Rh2CoAl4 (P4/mmm)

The starting structure is a calculated one from the Alexandria database (agm005985699).

Structure relaxed by r2SCAN in our DFT code. Relaxed separately: the hybrid HSE06 (our DFT code), PBEsol (our DFT code) and the machine-learned potential MACE-MPA-0.

Computing times, on virtual CPUs of a shared AMD EPYC server
Method | k-points | One run
r2SCAN (our DFT code) | 10×10×7 | 46 s on 1 CPU
PBEsol (our DFT code) | 10×10×7 | 35 s on 1 CPU
r2SCAN (our DFT code, second run) | 10×10×7 | 28 s on 1 CPU
r2SCAN-L (VASP) | 10×10×7 | not given
HSE06 (our DFT code) | 8×8×6 | 58 s on 4 CPUs
MACE-MPA-0 | n/a | under 1 s on 1 CPU
PBEsol+DMFT (w2dynamics) | 12×12×8 | not given
One run is the wall time to compute the 7-atom cell from scratch, at fixed geometry with those k-points, plus any analysis of its bands, orbitals and charges, which differs between methods. DMFT's k-points and times are for primitive cells, which can have fewer atoms, and one run covers its bands and all the iterations of its loop.

The properties listed below are for a state with no moment on Co. HSE06 tends to make a metal's bands too wide and its moments too large, so a GGA is often nearer to measurement. The density of states is a broadened average over interpolated bands, and can be 20% or more from the value at the Fermi level itself.

The crystal is tetragonal (P4/mmm). Its primitive cell in POSCAR format:
Rh2CoAl4
1.0
4.1483 0 0
0 4.1483 0
0 0 5.7211
Al Co Rh
4 1 2
Direct
0 0.5 0.2532
0 0.5 0.7468
0.5 0 0.2532
0.5 0 0.7468
0 0 0
0 0 0.5
0.5 0.5 0

At 0 K, PBEsol finds no imaginary vibration at the zone centre.

Formation energy (eV/atom): r2SCAN gives −0.798, HSE06 gives −0.876, PBEsol gives −0.764, MACE-MPA-0 gives −0.791
Volume per atom (Å³): r2SCAN gives 14.06, HSE06 gives 13.95, PBEsol gives 14.00, MACE-MPA-0 gives 14.42
Bulk modulus (GPa): r2SCAN gives 170, HSE06 gives 172, PBEsol gives 167, MACE-MPA-0 gives 156
Density of states at E_F (states/eV per atom): r2SCAN gives 0.43, HSE06 gives 0.30, PBEsol gives 0.48
Shear modulus (GPa): r2SCAN gives 76, HSE06 gives 82, PBEsol gives 70, MACE-MPA-0 gives 77
Debye temperature from elasticity (K): r2SCAN gives 480, HSE06 gives 496, PBEsol gives 459, MACE-MPA-0 gives 484
Highest phonon at Γ (cm⁻¹): PBEsol gives 391, MACE-MPA-0 gives 353

It has no band gap in r2SCAN, and the states at the Fermi level are mainly Co d and Rh d. It has none in HSE06 either. Dynamical mean-field theory (PBEsol+DMFT in w2dynamics; U = 7.3 eV and J = 0.88 eV on Co d; U = 4.5 eV and J = 0.67 eV on Rh d) describes the paramagnet at 600 K. Such results depend on U and J. The paramagnet is a Fermi liquid. It has a mass enhancement of 1.2 and no large unscreened d moment.